Relaxed structures: In2Ga3As5

Biaxial strain was applied to In2Ga3As5 in the (0001) plane. Positive strain is tensile. Indices refer to the conventional cell of the ordered crystal (R3m). On the cubic axes of the simpler crystal in which Ga and In aren't told apart, (0001) is of the type {111}. The atoms and the rest of the lattice relaxed, so that the only stress is the imposed one.

In2Ga3As5 (R3m), +1% biaxial strain in the (0001) plane, relaxed in PBEsol (VASP):
{"group": "R3m", "cell": {"a": 4.166, "c": 50.405}, "sites": [["As", "3a", 0, 0, 0.0531], ["As", "3a", 0, 0, 0.2516], ["As", "3a", 0, 0, 0.4501], ["As", "3a", 0, 0, 0.6484], ["As", "3a", 0, 0, 0.8469], ["Ga", "3a", 0, 0, 0.4014], ["Ga", "3a", 0, 0, 0.5998], ["Ga", "3a", 0, 0, 0.7984], ["In", "3a", 0, 0, 0.0008], ["In", "3a", 0, 0, 0.1994]]}

In2Ga3As5 (R3m), +2% biaxial strain in the (0001) plane, relaxed in PBEsol (VASP):
{"group": "R3m", "cell": {"a": 4.208, "c": 50.139}, "sites": [["As", "3a", 0, 0, 0.1529], ["As", "3a", 0, 0, 0.3514], ["As", "3a", 0, 0, 0.5497], ["As", "3a", 0, 0, 0.7482], ["As", "3a", 0, 0, 0.9468], ["Ga", "3a", 0, 0, 0.2017], ["Ga", "3a", 0, 0, 0.4003], ["Ga", "3a", 0, 0, 0.5988], ["In", "3a", 0, 0, 0.8008], ["In", "3a", 0, 0, 0.9994]]}

In2Ga3As5 (R3m), +3% biaxial strain in the (0001) plane, relaxed in PBEsol (VASP):
{"group": "R3m", "cell": {"a": 4.249, "c": 49.9}, "sites": [["As", "3a", 0, 0, 0.0533], ["As", "3a", 0, 0, 0.2519], ["As", "3a", 0, 0, 0.4504], ["As", "3a", 0, 0, 0.6488], ["As", "3a", 0, 0, 0.8474], ["Ga", "3a", 0, 0, 0.4011], ["Ga", "3a", 0, 0, 0.5997], ["Ga", "3a", 0, 0, 0.7982], ["In", "3a", 0, 0, 0.0004], ["In", "3a", 0, 0, 0.199]]}

In2Ga3As5 (R3m), +3% biaxial strain in the (0001) plane, other dimensions held, relaxed in PBEsol (VASP):
{"group": "R3m", "cell": {"a": 4.249, "c": 50.671}, "sites": [["As", "3a", 0, 0, 0.0531], ["As", "3a", 0, 0, 0.2517], ["As", "3a", 0, 0, 0.4502], ["As", "3a", 0, 0, 0.6486], ["As", "3a", 0, 0, 0.8472], ["Ga", "3a", 0, 0, 0.4013], ["Ga", "3a", 0, 0, 0.5998], ["Ga", "3a", 0, 0, 0.7984], ["In", "3a", 0, 0, 0.0005], ["In", "3a", 0, 0, 0.1991]]}
